Orthorhombic Au2HgSiS2Se2 from first principles

Au2HgSiS2Se2 was modelled from Ag2HgSiS2Se2 (Fmm2) by replacing Ag by Au.

Method
r2SCAN: meta-GGA DFT (our DFT code), gave the structure
HSE06: hybrid DFT (VASP), relaxed for itself
PBEsol: plane-wave DFT (our DFT code), relaxed for itself

Computing times, on virtual CPUs of a shared AMD EPYC server
Method | k-points | One run
r2SCAN (our DFT code) | 5×5×5 | 91 s on 1 CPU
r2SCAN (VASP) | 5×5×5 | not given
PBEsol (our DFT code) | 5×5×5 | 48 s on 1 CPU
mTASK (VASP) | 5×5×5 | not given
r2SCAN+SOC (our DFT code) | 5×5×5 | 89 s on 2 CPUs
HSE06 (VASP) | 3×3×3 | not given
HISS+SOC (our DFT code) | 3×3×3 | 5.6 min on 4 CPUs
One run is the wall time to compute the 8-atom cell from scratch, at fixed geometry with those k-points, plus any analysis of its bands, orbitals and charges, which differs between methods. Semilocal runs correct the energies, forces and stresses of HSE06 (VASP) and HISS+SOC (our DFT code) for a coarse k-mesh, and a single run's time leaves them out.

A machine-learned potential finds that this structure, once disturbed, distorts and gains at least 55 meV per atom. Spin-orbit coupling is left out of the properties listed below, though the crystal holds Hg. The formation energy's elemental references include the S8 molecule. The HSE06 k-mesh is coarse, which can put its gap about 0.1 eV off.

Structure
The crystal is orthorhombic (Fmm2). Its primitive cell in fractional coordinates:
a, b, c = 7.035, 6.92, 5.815 Å; α, β, γ = 66.41°, 64.35°, 49.25°
Si 0.2794 0.2794 0.7206
S 0.6093 0.1694 0.3907
S 0.1694 0.6093 0.8306
Se 0.3647 0.9377 0.0623
Se 0.9377 0.3647 0.6353
Au 0.4843 0.4843 0.0157
Au 0.9843 0.9843 0.5157
Hg 0.7471 0.7471 0.2529

Properties
Band gap (eV): r2SCAN gives 0.02, HSE06 gives 0.48, PBEsol gives 0.00
Formation energy (eV/atom): r2SCAN gives −0.207, HSE06 gives −0.216, PBEsol gives −0.161
Volume per atom (Å³): r2SCAN gives 23.80, HSE06 gives 23.74, PBEsol gives 23.14
Harmonic-mean electron mass (m_e): HSE06 gives 0.093
Harmonic-mean hole mass (m_e): HSE06 gives 0.18

The r2SCAN gap is so narrow that the bands may be crossed or inverted. The hybrid HISS+SOC in our DFT code disagrees on the band gap, giving 0.84 eV.

Stability
At 0 K, r2SCAN finds it unstable, with imaginary vibration at the zone centre (down to 34i cm⁻¹).